YLuB2 (P-1)

YLuB2 was modelled from YB (Cmcm) by replacing 50% of the Y by Lu in an ordered pattern.

We optimised the atoms and lattice with plane-wave r2SCAN in our DFT code, keeping the symmetry. For comparison we relaxed it with the hybrid HSE06 (our DFT code), PBEsol (our DFT code) and the machine-learned potential PET-OMAD-S.

Computing times, on virtual CPUs of a shared AMD EPYC server
Method | k-points | One run
r2SCAN (our DFT code) | 8×8×6 | 2.5 min on 1 CPU
r2SCAN (VASP) | 8×8×6 | not given
PBEsol (our DFT code) | 8×8×6 | 92 s on 1 CPU
r2SCAN+D3(BJ) (our DFT code) | 8×8×6 | 87 s on 2 CPUs
HSE06 (our DFT code) | 7×7×5 | 1.7 min on 4 CPUs
PET-OMAD-S | n/a | under 1 s on 1 CPU
One run is the wall time to compute the 8-atom cell from scratch, at fixed geometry with those k-points, plus any analysis of its bands, orbitals and charges, which differs between methods.

HSE06 tends to make a metal's bands too wide and its moments too large, so a GGA is often nearer to measurement. The density of states is a broadened average over interpolated bands, and can be 20% or more from the value at the Fermi level itself.

The crystal is triclinic (P-1). Its primitive cell in fractional coordinates:
a, b, c = 4.727, 4.721, 6.554 Å; α, β, γ = 101.37°, 78.6°, 95.58°
B 0.3627 0.8872 0.0487
B 0.8628 0.3873 0.0498
B 0.6373 0.1128 0.9513
B 0.1372 0.6127 0.9502
Lu 0.186 0.0645 0.7568
Lu 0.814 0.9355 0.2432
Y 0.6895 0.5603 0.7411
Y 0.3105 0.4397 0.2589

Property | r2SCAN | HSE06 | PBEsol | PET-OMAD-S
Formation energy (eV/atom) | −0.472 | −0.435 | −0.430 | −0.383
Volume per atom (Å³) | 17.54 | 17.66 | 16.90 | 16.59
Bulk modulus (GPa) | n/a | n/a | 74 | 82
Density of states within 0.4 eV of E_F (states/eV per atom) | 0.57 | 0.47 | 0.62 | n/a
Shear modulus (GPa) | n/a | n/a | 55 | 51
Debye temperature from elasticity (K) | n/a | n/a | 359 | 345

It has no band gap in r2SCAN, and the states at the Fermi level are mainly Y d and Lu d. It has none in HSE06 either. MS-PBEl in the program VASP has no result, as its relaxation didn't settle in 14 steps.

At 0 K, r2SCAN finds no imaginary vibration at the zone centre. Its r2SCAN energy of mixing from YB and LuB in the Cmcm structure is +6 meV/atom.